Relaxed structures: HfGeO4

In HfGeO4, one Ge atom in 4 was replaced by Al, Ag or Bi. All runs used one cell of 24 atoms, in which the atoms and the lattice relaxed.

Ag substituting for Ge in HfGeO4 (Cmmm), 1 in 4, spin-polarized, relaxed in PBE (VASP):
{"group": "Immm", "cell": {"a": 6.589, "b": 6.714, "c": 12.552}, "sites": [["Ag", "2d", 0, 0.5, 0], ["Ge", "2b", 0, 0.5, 0.5], ["Ge", "4j", 0, 0.5, 0.2562], ["Hf", "4i", 0, 0, 0.1251], ["Hf", "4i", 0, 0, 0.3725], ["O", "4e", 0.2057, 0, 0], ["O", "4f", 0.1956, 0, 0.5], ["O", "8l", 0, 0.3094, 0.1419], ["O", "8l", 0, 0.3157, 0.3777], ["O", "8m", 0.2065, 0, 0.2488]]}

Bi substituting for Ge in HfGeO4 (Cmmm), 1 in 4, spin-polarized, relaxed in PBE (VASP):
{"group": "Immm", "cell": {"a": 6.733, "b": 6.757, "c": 12.6}, "sites": [["Bi", "2d", 0, 0.5, 0], ["Ge", "2b", 0, 0.5, 0.5], ["Ge", "4j", 0, 0.5, 0.2593], ["Hf", "4i", 0, 0, 0.1266], ["Hf", "4i", 0, 0, 0.3701], ["O", "4e", 0.2016, 0, 0], ["O", "4f", 0.1831, 0, 0.5], ["O", "8l", 0, 0.3057, 0.1468], ["O", "8l", 0, 0.3165, 0.3795], ["O", "8m", 0.2073, 0, 0.2496]]}
